Relaxed structures: Pd8SbSe2

Films of Pd8SbSe2 with (100) faces were cut to different thicknesses. Each has the bulk's composition, and bare surfaces. Indices refer to the conventional cell of the ordered crystal (C2/m). The in-plane lattice was held at the bulk's, and all atoms relaxed.

Pd8SbSe2 (C2/m), relaxed in r2SCAN:
{"group": "C2/m", "cell": {"a": 14.931, "b": 4.07, "c": 6.25, "beta": 109.11}, "sites": [["Pd", "4i", 0.0402, 0.5, 0.7391], ["Pd", "4i", 0.0907, 0, 0.4586], ["Pd", "4i", 0.138, 0.5, 0.2035], ["Pd", "4i", 0.1807, 0, 0.9393], ["Sb", "2a", 0, 0, 0], ["Se", "4i", 0.1912, 0.5, 0.6569]]}

The (100) surface of Pd8SbSe2 (C2/m), 7.0 Å film, relaxed in r2SCAN:
11
Lattice="4.0696 0 0 0 6.2491 0 0 0 18.4302" pbc="T T F"
Se 0 5.454 6.51
Pd 2.035 0.986 6.855
Pd 0 2.841 7.328
Pd 2.035 4.64 7.877
Pd 0 0.386 8.676
Sb 2.035 2.264 9.215
Pd 0 4.142 9.754
Pd 2.035 6.137 10.553
Pd 0 1.687 11.102
Pd 2.035 3.542 11.575
Se 0 5.323 11.92

The (100) surface of Pd8SbSe2 (C2/m), 13.9 Å film, relaxed in r2SCAN:
22
Lattice="4.0696 0 0 0 6.2491 0 0 0 25.3832" pbc="T T F"
Se 0 5.318 6.445
Pd 2.035 0.846 6.783
Pd 0 2.71 7.278
Pd 2.035 4.501 7.827
Pd 0 0.252 8.603
Sb 2.035 2.133 9.157
Pd 0 3.995 9.743
Pd 2.035 5.959 10.434
Pd 0 1.557 11.054
Pd 2.035 3.399 11.718
Se 0 5.256 11.856
Se 2.035 1.536 13.528
Pd 0 3.393 13.665
Pd 2.035 5.235 14.329
Pd 0 0.833 14.949
Pd 2.035 2.797 15.641
Sb 0 4.659 16.227
Pd 2.035 0.291 16.78
Pd 0 2.291 17.557
Pd 2.035 4.082 18.105
Pd 0 5.946 18.6
Se 2.035 1.475 18.939

The (100) surface of Pd8SbSe2 (C2/m), 20.9 Å film, relaxed in r2SCAN:
33
Lattice="4.0696 0 0 0 6.2491 0 0 0 32.3361" pbc="T T F"
Se 0 5.228 6.387
Pd 2.035 0.755 6.727
Pd 0 2.614 7.217
Pd 2.035 4.406 7.764
Pd 0 0.158 8.55
Sb 2.035 2.037 9.1
Pd 0 3.895 9.679
Pd 2.035 5.864 10.386
Pd 0 1.459 11.005
Pd 2.035 3.297 11.658
Se 0 5.15 11.799
Se 2.035 1.44 13.474
Pd 0 3.275 13.613
Pd 2.035 5.126 14.238
Pd 0 0.706 14.889
Pd 2.035 2.696 15.593
Sb 0 4.528 16.168
Pd 2.035 0.111 16.743
Pd 0 2.102 17.448
Pd 2.035 3.93 18.098
Pd 0 5.781 18.723
Se 2.035 1.367 18.863
Se 0 3.906 20.538
Pd 2.035 5.759 20.678
Pd 0 1.348 21.331
Pd 2.035 3.193 21.95
Pd 0 5.161 22.657
Sb 2.035 0.77 23.236
Pd 0 2.649 23.786
Pd 2.035 4.65 24.573
Pd 0 0.193 25.119
Pd 2.035 2.052 25.609
Se 0 3.828 25.949
